Relaxed structures: HfTi2TaSi4

In HfTi2TaSi4 at 16 GPa, every Hf atom was replaced by Zr or Nb. Each began in the structure of HfTi2TaSi4, and the atoms and the lattice relaxed at 16 GPa within its symmetry.

HfTi2TaSi4 (Pmmm), at 16 GPa, relaxed in PBEsol (GPAW):
{"group": "Pmmm", "cell": {"a": 3.551, "b": 4.232, "c": 7.427}, "sites": [["Hf", "1g", 0, 0.5, 0.5], ["Si", "2q", 0, 0, 0.2399], ["Si", "2t", 0.5, 0.5, 0.2381], ["Ta", "1d", 0.5, 0, 0.5], ["Ti", "1b", 0.5, 0, 0], ["Ti", "1e", 0, 0.5, 0]]}

HfTi2TaSi4 (Pmmm), at 16 GPa, relaxed in PBE (VASP):
{"group": "Pmmm", "cell": {"a": 3.578, "b": 4.285, "c": 7.444}, "sites": [["Hf", "1g", 0, 0.5, 0.5], ["Si", "2q", 0, 0, 0.2401], ["Si", "2t", 0.5, 0.5, 0.2383], ["Ta", "1d", 0.5, 0, 0.5], ["Ti", "1b", 0.5, 0, 0], ["Ti", "1e", 0, 0.5, 0]]}

ZrTi2TaSi4 (Pmmm), at 16 GPa, relaxed in PBEsol (GPAW):
{"group": "Pmmm", "cell": {"a": 3.554, "b": 4.236, "c": 7.441}, "sites": [["Si", "2q", 0, 0, 0.2392], ["Si", "2t", 0.5, 0.5, 0.2372], ["Ta", "1d", 0.5, 0, 0.5], ["Ti", "1b", 0.5, 0, 0], ["Ti", "1e", 0, 0.5, 0], ["Zr", "1g", 0, 0.5, 0.5]]}

ZrTi2TaSi4 (Pmmm), at 16 GPa, relaxed in PBE (VASP):
{"group": "Pmmm", "cell": {"a": 3.584, "b": 4.297, "c": 7.456}, "sites": [["Si", "2q", 0, 0, 0.2393], ["Si", "2t", 0.5, 0.5, 0.2369], ["Ta", "1d", 0.5, 0, 0.5], ["Ti", "1b", 0.5, 0, 0], ["Ti", "1e", 0, 0.5, 0], ["Zr", "1g", 0, 0.5, 0.5]]}

NbTi2TaSi4 (Pmmm), at 16 GPa, relaxed in PBEsol (GPAW):
{"group": "Pmmm", "cell": {"a": 3.465, "b": 4.267, "c": 7.394}, "sites": [["Nb", "1g", 0, 0.5, 0.5], ["Si", "2q", 0, 0, 0.2418], ["Si", "2t", 0.5, 0.5, 0.242], ["Ta", "1d", 0.5, 0, 0.5], ["Ti", "1b", 0.5, 0, 0], ["Ti", "1e", 0, 0.5, 0]]}

NbTi2TaSi4 (Pmmm), at 16 GPa, relaxed in PBE (VASP):
{"group": "Pmmm", "cell": {"a": 3.494, "b": 4.343, "c": 7.402}, "sites": [["Nb", "1g", 0, 0.5, 0.5], ["Si", "2q", 0, 0, 0.2417], ["Si", "2t", 0.5, 0.5, 0.2414], ["Ta", "1d", 0.5, 0, 0.5], ["Ti", "1b", 0.5, 0, 0], ["Ti", "1e", 0, 0.5, 0]]}
